Computed properties of Al4InP4Sb (I-4)

This crystal was modelled from In5As4Sb (I-4; itself made from InAs by substitution) by replacing As by P, then replacing 80% of the In by Al in an ordered pattern.

Method
Our DFT code relaxed the cell in HSE06, with our DFT code's soft PAW datasets, plane waves to 420 eV, Gaussian smearing of 0.02 eV, and energies, forces and stresses corrected to twice the k-points along each axis by r2SCAN's change. A copy was also relaxed with r2SCAN (our DFT code).

Computing times, on virtual CPUs of a shared AMD EPYC server
Method | k-points | One run
HSE06 (our DFT code) | 3×3×3 | 59 s on 1 CPU
r2SCAN (our DFT code) | 5×5×5 | 38 s on 1 CPU
SCAN (GPAW) | 5×5×5 | not given
HISS (our DFT code) | 3×3×3 | 55 s on 1 CPU
evGW0@r2SCAN (VASP) | 3×3×3 | not given
One run is the wall time to compute the 10-atom cell from scratch, at fixed geometry with those k-points, plus any analysis of its bands, orbitals and charges, which differs between methods. Semilocal runs correct the energies, forces and stresses of HSE06 (our DFT code) and HISS (our DFT code) for a coarse k-mesh, and a single run's time leaves them out.

Spin-orbit coupling is left out of the properties listed below, though the crystal holds Sb. The formation energy's elemental references include orthorhombic P. The HSE06 k-mesh is coarse, which can put its gap about 0.05 eV off.

Properties
Method | Band gap (eV) | Formation energy (eV/atom) | Volume per atom (Å³)
HSE06 | 2.17 | −0.547 | 23.00
r2SCAN | 1.84 | −0.559 | 23.06

In HSE06 the gap is indirect. The self-consistent evGW0@r2SCAN in the program VASP gives a band gap of 2.23 eV. PBEsol in our DFT code disagrees on the formation energy, giving −0.399 eV/atom.

Stability
At 0 K, HSE06 finds no imaginary vibration at the zone centre. Its HSE06 energy of mixing from In5P4Sb and Al5P4Sb in the I-4 structure is +4 meV/atom.

Structure
The crystal is tetragonal (I-4). Its primitive cell in JSON:
{"lattice_angstrom": [[-2.8505, -6.3518, 0.0], [-2.8505, 6.3518, 0.0], [2.8505, 0.0, -6.3518]], "species": ["P", "P", "P", "P", "Al", "Al", "Al", "Al", "In", "Sb"], "fractional": [[0.8722, 0.5634, 0.9006], [0.6629, 0.9716, 0.0994], [0.0284, 0.1278, 0.6913], [0.4366, 0.3371, 0.3087], [0.3144, 0.9169, 0.1834], [0.7334, 0.131, 0.8166], [0.0831, 0.2666, 0.3975], [0.869, 0.6856, 0.6025], [0.5, 0.5, 0.0], [0.25, 0.75, 0.5]]}